Relaxed structures: BiSbS3

Sheets with different numbers of (001) layers were taken from layered BiSbS3, stacked as in the bulk. Indices refer to the conventional cell of the ordered crystal (Cm). Each sheet stands free in vacuum, and its atoms and in-plane lattice relaxed.

A sheet of BiSbS3 (Cm), 1 layer, relaxed in PBE+D3(BJ) (VASP):
10
Lattice="7.3485 -0.0067 0 -0.9942 3.6976 0 0 0 19.4358" pbc="T T F"
S 6.347 1.706 6.309
S 2.49 0.669 6.584
Sb 0.327 0.088 7.725
Sb 3.211 2.846 7.966
S 1.445 2.371 9.626
S 4.866 1.308 9.71
Bi 5.943 3.58 11.456
Bi 3.044 0.818 11.558
S 0.216 2.041 12.871
S 3.883 3.026 12.941

A sheet of BiSbS3 (Cm), 2 layers, relaxed in PBE+D3(BJ) (VASP):
20
Lattice="7.3718 -0.0035 0 -0.9957 3.7032 0 0 0 28.2386" pbc="T T F"
S 6.37 1.713 6.273
S 2.485 0.668 6.556
Sb 0.316 0.085 7.691
Sb 3.205 2.847 7.932
S 1.441 2.373 9.591
S 4.842 1.302 9.689
Bi 5.879 3.566 11.386
Bi 2.982 0.802 11.54
S 0.235 2.049 12.725
S 3.835 3.017 12.924
S 5.69 1.53 15.318
S 1.909 0.513 15.396
Sb 6.164 3.643 16.645
Sb 2.664 2.702 16.764
S 0.891 2.225 18.437
S 4.289 1.153 18.525
Bi 5.38 3.432 20.296
Bi 2.476 0.666 20.368
S -0.38 1.883 21.704
S 3.303 2.874 21.759
